Relaxed structures: Sc6Ag5Cu

One point defect at a time was put into Sc6Ag5Cu: Sc vacancy (next to 7 Ag, 1 Cu and 6 Sc); Ag-on-Sc antisite (next to 7 Ag, 1 Cu and 6 Sc); Ag vacancy (next to 6 Ag and 8 Sc). The perfect cell has 24 atoms. Its lattice was held, and the atoms relaxed.

A neutral Sc vacancy (next to 7 Ag, 1 Cu and 6 Sc) in Sc6Ag5Cu (Immm), 24-atom cell, relaxed in r2SCAN:
23
Lattice="2.3954 -3.3874 -7.1833 -2.3954 3.3874 -7.1833 4.7908 6.7749 0" pbc="T T T"
Sc 2.387 5.147 -12.283
Ag 4.811 6.62 -12.318
Sc 2.236 1.732 -11.709
Ag 2.846 -0.26 -9.568
Ag 2.832 3.713 -9.639
Sc 4.757 5.769 -9.577
Ag 1.89 6.439 -9.597
Sc 0.012 4.247 -9.479
Sc 2.095 1.795 -7.494
Sc 2.685 8.449 -7.512
Cu 4.823 3.587 -7.26
Sc 2.402 -1.742 -7.195
Ag 0.013 6.587 -7.225
Sc 2.393 4.998 -7.031
Cu 0.002 3.588 -6.787
Ag 4.778 6.548 -6.842
Ag 2.416 0.156 -5.12
Sc 0.017 1.731 -4.832
Ag 2.364 3.357 -4.707
Ag 2.402 6.844 -4.747
Sc 4.975 5.012 -4.483
Ag 4.359 7.048 -2.418
Sc 2.389 5.143 -2.247

A neutral Sc vacancy (next to 7 Ag, 1 Cu and 6 Sc) in Sc6Ag5Cu (Immm), 24-atom cell, relaxed in PBEsol:
23
Lattice="2.3711 -3.3591 -7.1146 -2.3711 3.3591 -7.1146 4.7421 6.7183 0" pbc="T T T"
Sc 2.362 5.105 -12.157
Ag 4.762 6.556 -12.224
Sc 2.205 1.72 -11.574
Ag 2.849 -0.279 -9.478
Ag 2.833 3.701 -9.54
Sc 4.708 5.79 -9.488
Ag 1.844 6.365 -9.5
Sc 0.012 4.157 -9.393
Sc 2.664 8.373 -7.465
Sc 2.063 1.773 -7.447
Cu 4.777 3.563 -7.197
Sc 2.378 -1.723 -7.13
Ag 0.012 6.531 -7.148
Sc 2.369 4.953 -6.967
Cu 0.004 3.56 -6.707
Ag 4.723 6.486 -6.749
Ag 2.393 0.163 -5.092
Sc 0.015 1.716 -4.779
Ag 2.336 3.327 -4.667
Ag 2.38 6.789 -4.709
Sc 4.937 4.964 -4.408
Ag 4.285 7.013 -2.391
Sc 2.365 5.095 -2.232

A neutral Ag-on-Sc antisite (next to 7 Ag, 1 Cu and 6 Sc) in Sc6Ag5Cu (Immm), 24-atom cell, relaxed in r2SCAN:
24
Lattice="2.3954 -3.3874 -7.1833 -2.3954 3.3874 -7.1833 4.7908 6.7749 0" pbc="T T T"
Sc 2.387 5.137 -12.165
Ag 4.805 6.713 -12.046
Sc 2.341 1.677 -11.934
Ag 2.507 3.496 -9.658
Ag 2.514 -0.082 -9.58
Sc 4.772 5.175 -9.55
Ag 2.255 6.653 -9.584
Ag -0.007 1.711 -9.543
Sc 2.275 1.769 -7.283
Sc 2.516 8.522 -7.287
Sc 2.392 -1.745 -7.175
Cu 4.835 3.478 -7.242
Ag 0.014 6.694 -7.22
Sc 2.412 4.999 -7.092
Ag 4.795 6.677 -7.098
Cu -0.009 3.514 -7.002
Ag 2.4 0.069 -4.88
Sc 0.008 1.721 -4.85
Ag 2.393 6.807 -4.751
Ag 2.378 3.357 -4.665
Sc 4.852 5.05 -4.743
Ag 4.657 6.852 -2.437
Sc 2.4 1.484 -2.32
Sc 2.388 5.12 -2.298

A neutral Ag-on-Sc antisite (next to 7 Ag, 1 Cu and 6 Sc) in Sc6Ag5Cu (Immm), 24-atom cell, relaxed in PBEsol:
24
Lattice="2.3711 -3.3591 -7.1146 -2.3711 3.3591 -7.1146 4.7421 6.7183 0" pbc="T T T"
Sc 2.363 5.093 -12.052
Ag 4.759 6.652 -11.943
Sc 2.313 1.668 -11.807
Ag 2.49 3.478 -9.564
Ag 2.497 -0.087 -9.488
Ag -0.008 1.691 -9.457
Sc 4.724 5.154 -9.46
Ag 2.219 6.585 -9.492
Sc 2.248 1.755 -7.222
Cu 4.787 3.458 -7.175
Ag 0.013 6.632 -7.155
Sc 2.495 8.443 -7.229
Sc 2.37 -1.73 -7.107
Sc 2.387 4.957 -7.019
Ag 4.749 6.616 -7.018
Cu -0.01 3.486 -6.93
Ag 2.373 0.071 -4.842
Sc 0.008 1.708 -4.803
Sc 4.808 5.004 -4.683
Ag 2.371 6.754 -4.701
Ag 2.354 3.327 -4.613
Ag 4.602 6.802 -2.414
Sc 2.374 1.457 -2.3
Sc 2.363 5.079 -2.275

A neutral Ag vacancy (next to 6 Ag and 8 Sc) in Sc6Ag5Cu (Immm), 24-atom cell, relaxed in r2SCAN:
23
Lattice="2.3954 -3.3874 -7.1833 -2.3954 3.3874 -7.1833 4.7908 6.7749 0" pbc="T T T"
Sc 2.393 1.626 -11.988
Sc 2.392 5.104 -12.025
Ag 4.752 6.782 -11.979
Ag 2.382 3.468 -9.655
Ag 2.395 6.775 -9.581
Sc 0.063 1.693 -9.518
Sc 4.852 5.066 -9.519
Sc 2.398 -1.72 -7.208
Sc 2.393 1.72 -7.208
Cu 0 3.387 -7.169
Sc 2.393 4.993 -7.204
Sc 2.398 8.557 -7.204
Cu 4.791 3.387 -7.102
Ag 0.048 6.759 -7.141
Ag 4.743 6.791 -7.141
Ag 2.395 0 -4.759
Sc 0.002 1.762 -4.805
Ag 2.434 3.38 -4.796
Sc 4.794 5.059 -4.842
Ag 2.395 6.775 -4.823
Ag 4.804 6.694 -2.472
Sc 2.332 1.695 -2.335
Sc 2.334 5.097 -2.336

A neutral Ag vacancy (next to 6 Ag and 8 Sc) in Sc6Ag5Cu (Immm), 24-atom cell, relaxed in PBEsol:
23
Lattice="2.3711 -3.3591 -7.1146 -2.3711 3.3591 -7.1146 4.7421 6.7183 0" pbc="T T T"
Sc 2.368 1.609 -11.865
Sc 2.368 5.062 -11.911
Ag 4.702 6.728 -11.865
Ag 2.365 3.447 -9.561
Ag 2.371 6.718 -9.492
Sc 0.067 1.679 -9.429
Sc 4.81 5.032 -9.429
Sc 2.376 -1.703 -7.143
Sc 2.366 1.703 -7.143
Cu 0 3.359 -7.101
Cu 4.742 3.359 -7.057
Sc 2.368 4.954 -7.134
Ag 0.05 6.698 -7.067
Ag 4.692 6.738 -7.067
Sc 2.374 8.482 -7.134
Sc 0.003 1.75 -4.751
Ag 2.411 3.35 -4.75
Sc 4.745 5.015 -4.797
Ag 2.371 6.718 -4.765
Ag 2.371 0 -4.717
Ag 4.749 6.631 -2.446
Sc 2.304 1.681 -2.314
Sc 2.303 5.046 -2.314
